Crystal record: TaMnRhAl (F-43m)

This crystal was derived from NbMnCoAl (F-43m; itself made from NbOs2Al by substitution) by replacing Nb by Ta, then replacing Co by Rh.

How was it computed?
VASP relaxed the cell in PBE, with PBE PAW potentials (Al, Mn_pv, Rh_pv, Ta_pv), a 500 eV cutoff, Gaussian smearing of 0.1 eV. That geometry also served for r2SCAN (GPAW). A copy was also relaxed with the machine-learned potential PET-OMat-S and PBEsol (Quantum ESPRESSO).

Computing times, on virtual CPUs of a shared server
Method | k-points | One run
PBE (VASP) | 11×11×11 | not given
PBEsol (Quantum ESPRESSO) | 11×11×11 | 3.5 min on 1 CPU
r2SCAN (GPAW) | 11×11×11 | not given
G0W0@LDA (ABINIT) | 5×5×5 | not given
PET-OMat-S | n/a | under 1 s on 1 CPU
One run is the wall time to compute the 4-atom cell from scratch, at fixed geometry with those k-points, plus any analysis of its bands, orbitals and charges, which differs between methods.

The properties listed below are for a state with no moment on Mn. The formation energy's elemental references include antiferromagnetic fcc Mn.

Where are the atoms?
The crystal is cubic (F-43m). Its primitive cell in POSCAR format:
TaMnRhAl
1.0
-2.1541 3.0464 2.1541
0 0 4.3083
2.1541 3.0464 2.1541
Al Mn Rh Ta
1 1 1 1
Direct
0.5 0.5 0.5
0.25 0.25 0.25
0.75 0.75 0.75
0 0 0

What is known of its stability?
At 0 K, PBE finds no imaginary vibration at the zone centre.

What does the calculation predict?
Band gap (eV): PBE gives 0.19, r2SCAN gives 0.47, PBEsol gives 0.13
Formation energy (eV/atom): PBE gives −0.559, PET-OMat-S gives −0.571, PBEsol gives −0.563
Volume per atom (Å³): PBE gives 14.14, PET-OMat-S gives 14.16, PBEsol gives 13.69
Bulk modulus (GPa): PBE gives 219, PET-OMat-S gives 210
Shear modulus (GPa): PBE gives 115, PET-OMat-S gives 118
Debye temperature from elasticity (K): PBE gives 448, PET-OMat-S gives 453